Relaxed structures: Zr2N2S

One point defect at a time was put into Zr2N2S: S vacancy; Zr vacancy; Zr interstitial. The perfect cell has 40 atoms. Its lattice was held, and the atoms relaxed.

A neutral S vacancy in Zr2N2S (P63/mmc), 40-atom cell, relaxed in PBEsol:
{"group": "P-6m2", "cell": {"a": 7.188, "c": 12.715}, "sites": [["N", "2h", "1/3", "2/3", 0.3163], ["N", "2i", "2/3", "1/3", 0.1834], ["N", "6n", 0.1651, 0.3301, 0.1794], ["N", "6n", 0.3333, 0.1667, 0.3186], ["S", "1b", 0, 0, 0.5], ["S", "3j", 0.5005, 0.001, 0], ["S", "3k", 0.0019, 0.5009, 0.5], ["Zr", "2h", "1/3", "2/3", 0.1471], ["Zr", "2i", "2/3", "1/3", 0.354], ["Zr", "6n", 0.1665, 0.333, 0.3517], ["Zr", "6n", 0.3367, 0.1683, 0.1478]]}

A neutral Zr vacancy in Zr2N2S (P63/mmc), 40-atom cell, spin-polarized, relaxed in PBEsol:
{"group": "P3m1", "cell": {"a": 7.188, "c": 12.715}, "sites": [["N", "1a", 0, 0, 0.0679], ["N", "1a", 0, 0, 0.4237], ["N", "1c", "2/3", "1/3", 0.5683], ["N", "1c", "2/3", "1/3", 0.9354], ["N", "3d", 0.0003, 0.5002, 0.0692], ["N", "3d", 0.1667, 0.3333, 0.9316], ["N", "3d", 0.1781, 0.3563, 0.5652], ["N", "3d", 0.5024, 0.0048, 0.4295], ["S", "1b", "1/3", "2/3", 0.2499], ["S", "1b", "1/3", "2/3", 0.7533], ["S", "3d", 0.3328, 0.1664, 0.2494], ["S", "3d", 0.3356, 0.1678, 0.7522], ["Zr", "1a", 0, 0, 0.8918], ["Zr", "1c", "2/3", "1/3", 0.1041], ["Zr", "1c", "2/3", "1/3", 0.3969], ["Zr", "3d", 0.0003, 0.5001, 0.6041], ["Zr", "3d", 0.1663, 0.3327, 0.1028], ["Zr", "3d", 0.1668, 0.3335, 0.4014], ["Zr", "3d", 0.5012, 0.0024, 0.8965]]}

A neutral Zr interstitial in Zr2N2S (P63/mmc), 40-atom cell, spin-polarized, relaxed in PBEsol:
{"group": "P-3m1", "cell": {"a": 7.188, "c": 12.715}, "sites": [["N", "2d", "1/3", "2/3", 0.5673], ["N", "2d", "1/3", "2/3", 0.9325], ["N", "6i", 0.1651, 0.3302, 0.4297], ["N", "6i", 0.1666, 0.3333, 0.0683], ["S", "2c", 0, 0, 0.2473], ["S", "6i", 0.0014, 0.5007, 0.2457], ["Zr", "1b", 0, 0, 0.5], ["Zr", "2d", "1/3", "2/3", 0.1016], ["Zr", "2d", "1/3", "2/3", 0.3988], ["Zr", "6i", 0.1667, 0.3334, 0.8992], ["Zr", "6i", 0.1765, 0.353, 0.6149]]}
